Crystal record: Rb2TaNbS6 (Imm2)

Rb2TaNbS6 was modelled from KNbO3 (Amm2) by replacing O by S, then replacing K by Rb, then replacing 50% of the Nb by Ta in an ordered pattern.

We optimised the atoms and lattice with plane-wave PBEsol in our DFT code, keeping the symmetry. For comparison we relaxed it with the hybrid HSE06 (our DFT code) and the hybrid HISS+SOC (our DFT code).

Computing times, on virtual CPUs of a shared Intel Xeon server
Method | k-points | One run
PBEsol (our DFT code) | 5×5×5 | 74 s on 1 CPU
r2SCAN (our DFT code) | 5×5×5 | 46 s on 1 CPU
r2SCAN (VASP) | 5×5×5 | not given
SCAN+rVV10 (VASP) | 5×5×5 | not given
TM (VASP) | 5×5×5 | not given
HSE06 (our DFT code) | 3×3×3 | 1.7 min on 1 CPU
HSE06 (Quantum ESPRESSO) | 3×3×3 | not given
HISS+SOC (our DFT code) | 3×3×3 | 3 min on 8 CPUs
One run is the wall time to compute the 10-atom cell from scratch, at fixed geometry with those k-points, plus any analysis of its bands, orbitals and charges, which differs between methods. Semilocal runs correct the energies, forces and stresses of HSE06 (our DFT code) and HISS+SOC (our DFT code) for a coarse k-mesh, and a single run's time leaves them out.

The cell's proportions changed by 29% as it relaxed. The formation energy's elemental references include the S8 molecule. HISS is a doubly range-separated hybrid on PBE, with exact exchange only at middle range. The HSE06 k-mesh is coarse, which can put its gap about 0.1 eV off.

data_Rb2TaNbS6
_symmetry_space_group_name_H-M 'Imm2'
_symmetry_Int_Tables_number 44
_cell_length_a 7.233
_cell_length_b 8.52
_cell_length_c 8.432
_cell_angle_alpha 90
_cell_angle_beta 90
_cell_angle_gamma 90
loop_
_atom_site_label
_atom_site_fract_x
_atom_site_fract_y
_atom_site_fract_z
S1 0 0.2201 0.5499
S2 0.2543 0 0.2396
S3 0.2629 0 0.8027
Rb1 0 0.2632 0.0021
Ta1 0 0 0.3914
Nb1 0 0.5 0.4658

Nb has 6 S at 2.20 to 2.91 Å.

Property | Method and value
Band gap (eV) | PBEsol gives 1.32, HSE06 gives 2.28, HISS+SOC gives 2.60
Formation energy (eV/atom) | PBEsol gives −1.030, HSE06 gives −1.130
Volume per atom (Å³) | PBEsol gives 25.98, HSE06 gives 27.94, HISS+SOC gives 27.28
Bulk modulus (GPa) | PBEsol gives 29
Harmonic-mean electron mass (m_e) | HSE06 gives 0.755
Harmonic-mean hole mass (m_e) | PBEsol gives 0.93, HSE06 gives 0.92, HISS+SOC gives 0.87

In PBEsol the gap is indirect; the valence edge is mainly S p; the conduction edge is mainly Ta d and Nb d.

At 0 K, PBEsol finds a vibration that is very soft or unstable, though PBEsol in the program VASP finds no imaginary vibration at the zone centre.